Relaxed structures: Ga6N2P3As

Shear strain was applied to Ga6N2P3As between [1-100] and [0001]. The strain is the decrease of the right angle between them, in hundredths of a radian. Indices refer to the conventional cell of the ordered crystal (P3m1). Only the atoms relaxed in the strained cells.

Ga6N2P3As (P3m1), relaxed in r2SCAN (VASP):
{"group": "P3m1", "cell": {"a": 3.676, "c": 18.007}, "sites": [["As", "1a", 0, 0, 0.9503], ["Ga", "1a", 0, 0, 0.3623], ["Ga", "1a", 0, 0, 0.8155], ["Ga", "1b", "1/3", "2/3", 0.0055], ["Ga", "1b", "1/3", "2/3", 0.5005], ["Ga", "1c", "2/3", "1/3", 0.1835], ["Ga", "1c", "2/3", "1/3", 0.6372], ["N", "1a", 0, 0, 0.4711], ["N", "1b", "1/3", "2/3", 0.6081], ["P", "1b", "1/3", "2/3", 0.1349], ["P", "1c", "2/3", "1/3", 0.3131], ["P", "1c", "2/3", "1/3", 0.7679]]}

Ga6N2P3As (P3m1), relaxed in PBEsol (Quantum ESPRESSO):
{"group": "P3m1", "cell": {"a": 3.662, "c": 18.015}, "sites": [["As", "1a", 0, 0, 0.9497], ["Ga", "1a", 0, 0, 0.3631], ["Ga", "1a", 0, 0, 0.8149], ["Ga", "1b", "1/3", "2/3", 0.0065], ["Ga", "1b", "1/3", "2/3", 0.5003], ["Ga", "1c", "2/3", "1/3", 0.1843], ["Ga", "1c", "2/3", "1/3", 0.6363], ["N", "1a", 0, 0, 0.4715], ["N", "1b", "1/3", "2/3", 0.6079], ["P", "1b", "1/3", "2/3", 0.1352], ["P", "1c", "2/3", "1/3", 0.3134], ["P", "1c", "2/3", "1/3", 0.767]]}

Ga6N2P3As (P3m1), relaxed in optPBE-vdW (VASP):
{"group": "P3m1", "cell": {"a": 3.73, "c": 18.28}, "sites": [["As", "1a", 0, 0, 0.9504], ["Ga", "1a", 0, 0, 0.3623], ["Ga", "1a", 0, 0, 0.8149], ["Ga", "1b", "1/3", "2/3", 0.0065], ["Ga", "1b", "1/3", "2/3", 0.5003], ["Ga", "1c", "2/3", "1/3", 0.1841], ["Ga", "1c", "2/3", "1/3", 0.6367], ["N", "1a", 0, 0, 0.4705], ["N", "1b", "1/3", "2/3", 0.6077], ["P", "1b", "1/3", "2/3", 0.1355], ["P", "1c", "2/3", "1/3", 0.3133], ["P", "1c", "2/3", "1/3", 0.7677]]}

Ga6N2P3As (P3m1), +1.5% shear strain between [1-100] and [0001], relaxed in r2SCAN (VASP):
{"group": "Cm", "cell": {"a": 6.367, "b": 3.676, "c": 18.009, "beta": 90.86}, "sites": [["As", "2a", 0.3325, 0, 0.9503], ["Ga", "2a", 0.0009, 0, 0.0056], ["Ga", "2a", 0.1669, 0.5, 0.1835], ["Ga", "2a", 0.1672, 0.5, 0.6372], ["Ga", "2a", 0.3326, 0, 0.3623], ["Ga", "2a", 0.3349, 0, 0.8155], ["Ga", "2a", 0.4993, 0.5, 0.5005], ["N", "2a", 0.0013, 0, 0.6081], ["N", "2a", 0.334, 0, 0.4711], ["P", "2a", 0.1647, 0.5, 0.3131], ["P", "2a", 0.1668, 0.5, 0.7679], ["P", "2a", 0.4988, 0.5, 0.1349]]}

Ga6N2P3As (P3m1), +1.5% shear strain between [1-100] and [0001], relaxed in PBEsol (Quantum ESPRESSO):
{"group": "Cm", "cell": {"a": 6.343, "b": 3.662, "c": 18.016, "beta": 90.86}, "sites": [["As", "2a", 0.332, 0, 0.9497], ["Ga", "2a", 0.0004, 0, 0.0065], ["Ga", "2a", 0.1669, 0.5, 0.1844], ["Ga", "2a", 0.1677, 0.5, 0.6362], ["Ga", "2a", 0.3325, 0, 0.3631], ["Ga", "2a", 0.3352, 0, 0.8148], ["Ga", "2a", 0.4995, 0.5, 0.5003], ["N", "2a", 0.0014, 0, 0.6079], ["N", "2a", 0.3338, 0, 0.4715], ["P", "2a", 0.1645, 0.5, 0.3134], ["P", "2a", 0.1671, 0.5, 0.7669], ["P", "2a", 0.4988, 0.5, 0.1353]]}

Ga6N2P3As (P3m1), +1.5% shear strain between [1-100] and [0001], relaxed in optPBE-vdW (VASP):
{"group": "Cm", "cell": {"a": 6.461, "b": 3.73, "c": 18.28, "beta": 90.86}, "sites": [["As", "2a", 0.332, 0, 0.9503], ["Ga", "2a", 0.0002, 0, 0.0065], ["Ga", "2a", 0.1668, 0.5, 0.1841], ["Ga", "2a", 0.1673, 0.5, 0.6367], ["Ga", "2a", 0.333, 0, 0.3623], ["Ga", "2a", 0.3348, 0, 0.8149], ["Ga", "2a", 0.4996, 0.5, 0.5003], ["N", "2a", 0.0015, 0, 0.6077], ["N", "2a", 0.3343, 0, 0.4705], ["P", "2a", 0.1651, 0.5, 0.3133], ["P", "2a", 0.1668, 0.5, 0.7677], ["P", "2a", 0.4987, 0.5, 0.1355]]}

Ga6N2P3As (P3m1), +3% shear strain between [1-100] and [0001], relaxed in r2SCAN (VASP):
{"group": "Cm", "cell": {"a": 6.367, "b": 3.676, "c": 18.011, "beta": 91.72}, "sites": [["As", "2a", 0.3313, 0, 0.9503], ["Ga", "2a", 0.0014, 0, 0.0056], ["Ga", "2a", 0.1672, 0.5, 0.1836], ["Ga", "2a", 0.1675, 0.5, 0.6373], ["Ga", "2a", 0.3319, 0, 0.3623], ["Ga", "2a", 0.337, 0, 0.8156], ["Ga", "2a", 0.4986, 0.5, 0.5005], ["N", "2a", 0.0025, 0, 0.6081], ["N", "2a", 0.3346, 0, 0.4711], ["P", "2a", 0.1628, 0.5, 0.3131], ["P", "2a", 0.1675, 0.5, 0.7679], ["P", "2a", 0.4978, 0.5, 0.1349]]}

Ga6N2P3As (P3m1), +3% shear strain between [1-100] and [0001], relaxed in PBEsol (Quantum ESPRESSO):
{"group": "Cm", "cell": {"a": 6.343, "b": 3.662, "c": 18.017, "beta": 91.72}, "sites": [["As", "2a", 0.3307, 0, 0.9497], ["Ga", "2a", 0.0007, 0, 0.0065], ["Ga", "2a", 0.1672, 0.5, 0.1844], ["Ga", "2a", 0.1687, 0.5, 0.6363], ["Ga", "2a", 0.3318, 0, 0.3631], ["Ga", "2a", 0.3371, 0, 0.8149], ["Ga", "2a", 0.4991, 0.5, 0.5002], ["N", "2a", 0.0029, 0, 0.6079], ["N", "2a", 0.3344, 0, 0.4715], ["P", "2a", 0.1625, 0.5, 0.3133], ["P", "2a", 0.1675, 0.5, 0.767], ["P", "2a", 0.4975, 0.5, 0.1352]]}

Ga6N2P3As (P3m1), +3% shear strain between [1-100] and [0001], relaxed in optPBE-vdW (VASP):
{"group": "Cm", "cell": {"a": 6.462, "b": 3.73, "c": 18.282, "beta": 91.72}, "sites": [["As", "2a", 0.3305, 0, 0.9503], ["Ga", "2a", 0.0003, 0, 0.0065], ["Ga", "2a", 0.1671, 0.5, 0.1841], ["Ga", "2a", 0.1677, 0.5, 0.6367], ["Ga", "2a", 0.3327, 0, 0.3623], ["Ga", "2a", 0.3362, 0, 0.8149], ["Ga", "2a", 0.499, 0.5, 0.5003], ["N", "2a", 0.0029, 0, 0.6078], ["N", "2a", 0.3354, 0, 0.4705], ["P", "2a", 0.1636, 0.5, 0.3133], ["P", "2a", 0.1668, 0.5, 0.7678], ["P", "2a", 0.4977, 0.5, 0.1355]]}

Ga6N2P3As (P3m1), +4.5% shear strain between [1-100] and [0001], relaxed in r2SCAN (VASP):
{"group": "Cm", "cell": {"a": 6.368, "b": 3.676, "c": 18.014, "beta": 92.58}, "sites": [["As", "2a", 0.3302, 0, 0.9502], ["Ga", "2a", 0.002, 0, 0.0056], ["Ga", "2a", 0.1673, 0.5, 0.6373], ["Ga", "2a", 0.1682, 0.5, 0.1836], ["Ga", "2a", 0.3317, 0, 0.3623], ["Ga", "2a", 0.338, 0, 0.8155], ["Ga", "2a", 0.4975, 0.5, 0.5005], ["N", "2a", 0.0035, 0, 0.6081], ["N", "2a", 0.3355, 0, 0.4711], ["P", "2a", 0.1614, 0.5, 0.313], ["P", "2a", 0.1672, 0.5, 0.7679], ["P", "2a", 0.4974, 0.5, 0.1348]]}

Ga6N2P3As (P3m1), +4.5% shear strain between [1-100] and [0001], relaxed in PBEsol (Quantum ESPRESSO):
{"group": "Cm", "cell": {"a": 6.344, "b": 3.662, "c": 18.02, "beta": 92.58}, "sites": [["As", "2a", 0.3289, 0, 0.9496], ["Ga", "2a", 0.0007, 0, 0.0065], ["Ga", "2a", 0.1675, 0.5, 0.1844], ["Ga", "2a", 0.1695, 0.5, 0.6363], ["Ga", "2a", 0.3311, 0, 0.3631], ["Ga", "2a", 0.3393, 0, 0.8149], ["Ga", "2a", 0.4985, 0.5, 0.5003], ["N", "2a", 0.0044, 0, 0.6079], ["N", "2a", 0.3351, 0, 0.4715], ["P", "2a", 0.1604, 0.5, 0.3133], ["P", "2a", 0.1682, 0.5, 0.767], ["P", "2a", 0.4964, 0.5, 0.1352]]}

Ga6N2P3As (P3m1), +4.5% shear strain between [1-100] and [0001], relaxed in optPBE-vdW (VASP):
{"group": "Cm", "cell": {"a": 6.463, "b": 3.73, "c": 18.284, "beta": 92.58}, "sites": [["As", "2a", 0.3291, 0, 0.9503], ["Ga", "2a", 0.0005, 0, 0.0066], ["Ga", "2a", 0.1676, 0.5, 0.1841], ["Ga", "2a", 0.1678, 0.5, 0.6368], ["Ga", "2a", 0.3324, 0, 0.3622], ["Ga", "2a", 0.3376, 0, 0.815], ["Ga", "2a", 0.4983, 0.5, 0.5003], ["N", "2a", 0.0043, 0, 0.6078], ["N", "2a", 0.3366, 0, 0.4705], ["P", "2a", 0.1621, 0.5, 0.3132], ["P", "2a", 0.1669, 0.5, 0.7678], ["P", "2a", 0.4968, 0.5, 0.1355]]}
